Relaxed structures: Ga6Se3Te2S

One point defect at a time was put into a sheet of Ga6Se3Te2S: Te-on-Se antisite (site 1 of 2); Se vacancy (site 2 of 2). The perfect cell has 36 atoms. Its lattice was held, and the atoms relaxed.

A neutral Te-on-Se antisite (site 1 of 2) in a sheet of Ga6Se3Te2S, 36-atom cell, relaxed in PBEsol (GPAW):
36
Lattice="-11.4664 0 0 5.7332 -9.9302 0 0 0 17.9017" pbc="T T F"
Te -3.824 -6.624 6.347
Te -5.733 -3.31 6.336
Te 1.908 -3.306 6.347
Te -3.818 0.001 6.347
Te 0 -6.62 6.362
Te 0 0 6.408
S 3.823 -6.623 6.644
S -1.909 -3.308 6.644
S -7.647 0.001 6.644
Ga -1.916 -7.84 7.704
Ga 2.015 -7.669 7.704
Ga -5.831 -7.645 7.723
Ga -7.643 -4.527 7.69
Ga -3.724 -4.356 7.69
Ga -0.099 -4.351 7.704
Ga -1.93 -1.228 7.723
Ga -9.438 -1.057 7.723
Ga -5.832 -1.047 7.69
Ga -1.914 -7.753 10.143
Ga 1.938 -7.711 10.143
Ga -7.644 -4.441 10.128
Ga -3.799 -4.4 10.128
Ga -0.024 -4.396 10.143
Ga -5.757 -1.09 10.128
Ga -5.758 -7.641 10.161
Ga -1.97 -1.166 10.161
Ga -9.472 -1.123 10.161
Se -3.806 -6.593 11.276
Se 0 -6.62 11.261
Se -5.733 -3.31 11.254
Se 1.927 -3.337 11.276
Se -3.854 0 11.276
Se 3.805 -6.591 11.352
Se -1.928 -3.34 11.352
Se -7.61 0 11.352
Te 0 0 11.487

A neutral Se vacancy (site 2 of 2) in a sheet of Ga6Se3Te2S, 36-atom cell, relaxed in PBEsol (GPAW):
35
Lattice="-11.4664 0 0 5.7332 -9.9302 0 0 0 17.9017" pbc="T T F"
Te -3.819 -6.611 6.397
Te -0.003 -6.611 6.397
S 3.822 -6.62 6.439
Te -5.724 -3.312 6.397
Te 1.902 -3.312 6.397
Te -3.816 -0.007 6.397
Te -0.006 -0.007 6.397
S -1.911 -3.31 6.647
S -7.644 0 6.701
Ga -1.911 -7.833 7.744
Ga -5.907 -7.623 7.653
Ga 2.085 -7.623 7.653
Ga -7.644 -4.614 7.653
Ga -3.701 -4.343 7.749
Ga -0.121 -4.343 7.749
Ga -1.911 -1.243 7.749
Ga -9.46 -1.048 7.744
Ga -5.828 -1.048 7.744
Ga -6.028 -7.553 10.126
Ga 2.206 -7.553 10.126
Ga -7.644 -4.754 10.126
Ga -1.911 -7.746 10.181
Ga -3.795 -4.398 10.186
Ga -0.027 -4.398 10.186
Ga -9.535 -1.092 10.181
Ga -5.753 -1.092 10.181
Ga -1.911 -1.135 10.186
Se -5.769 -9.834 11.234
Se 1.947 -9.834 11.234
Se -3.923 -6.637 11.234
Se 0.101 -6.637 11.234
Se -9.49 -3.389 11.234
Se -5.799 -3.389 11.234
Se -1.911 -3.31 11.402
Se -7.644 0 11.37
